Computed properties of YAsO3 (R3m)

YAsO3 was modelled from InAsO3 (R3m) by replacing In by Y.

How was it computed?
Structure relaxed by HSE06 in the program VASP. Also run on that structure: rSCAN (GPAW). Relaxed separately: r2SCAN (VASP) and the machine-learned potential MACE-MPA-0.

Computing times, on virtual CPUs of a shared Intel Xeon server
Method | k-points | One run
HSE06 (VASP) | 4×4×4 | not given
r2SCAN (VASP) | 6×6×6 | not given
rSCAN (GPAW) | 6×6×6 | 1.8 min on 2 CPUs
TASK (VASP) | 6×6×6 | not given
DD-PBE0 (VASP) | 4×4×4 | not given
HSE06+BSE (VASP) | 8×8×8 | not given
MACE-MPA-0 | n/a | under 1 s on 1 CPU
One run is the wall time to compute the 5-atom cell from scratch, at fixed geometry with those k-points, plus any analysis of its bands, orbitals and charges, which differs between methods. One run of DD-PBE0 (VASP) leaves out the run for its permittivity. Semilocal runs correct the energies, forces and stresses of HSE06 (VASP) for a coarse k-mesh, and a single run's time leaves them out. The time of a method with +BSE in its name includes its semilocal bands and screening, but not the run whose gap it borrows.

The HSE06 k-mesh is coarse, which can put its gap about 0.05 eV off.

Where are the atoms?
The crystal is trigonal (R3m). Its primitive cell in fractional coordinates:
a, b, c = 4.44, 4.44, 4.44 Å; α, β, γ = 86.2°, 86.2°, 86.2°
O 0.0836 0.5085 0.0836
O 0.0836 0.0836 0.5085
O 0.5085 0.0836 0.0836
As 0.3477 0.3477 0.3477
Y 0.996 0.996 0.996

Y has 1 As at 2.88 and 6 O at 2.19 to 2.39 Å.

What does the calculation predict?
Property | Method and value
Band gap (eV) | HSE06 gives 5.58, r2SCAN gives 4.65, rSCAN gives 4.65
Formation energy (eV/atom) | HSE06 gives −2.552, r2SCAN gives −2.640, MACE-MPA-0 gives −2.548
Volume per atom (Å³) | HSE06 gives 17.40, r2SCAN gives 17.37, MACE-MPA-0 gives 17.95
Bulk modulus (GPa) | MACE-MPA-0 gives 71
Harmonic-mean electron mass (m_e) | r2SCAN gives 0.894
Shear modulus (GPa) | MACE-MPA-0 gives 22
Debye temperature from elasticity (K) | MACE-MPA-0 gives 301
Highest TO phonon at Γ (cm⁻¹) | MACE-MPA-0 gives 700

In HSE06 the gap is indirect. Excitons were added by the Bethe-Salpeter equation (HSE06+BSE, in VASP), on PBEsol bands moved rigidly to the gap of HSE06. In tests, such excitons' binding energies lay up to 35% above those of published calculations. The ions are held still. In a polar crystal their screening weakens the real binding, at times severalfold if it is well under 1 eV. The equation's k-mesh and limited bands can put its refractive index 5% off, or 10% near the absorption edge. HSE06's gap is often 1 to 3 eV too narrow in a wide-gap crystal, and about 1 eV in a thin film, which puts the excitons too low by as much, and an index up to 15% too high. In HSE06+BSE, the lowest direct exciton's binding energy is 0.91 eV, the lowest bright exciton's energy is 4.87 eV and the mean refractive index at 589 nm is 1.97. The binding energy counts from the smallest direct gap, and that exciton is bright.

What is known of its stability?
At 0 K, PBEsol in the program Quantum ESPRESSO finds no imaginary vibration at the zone centre.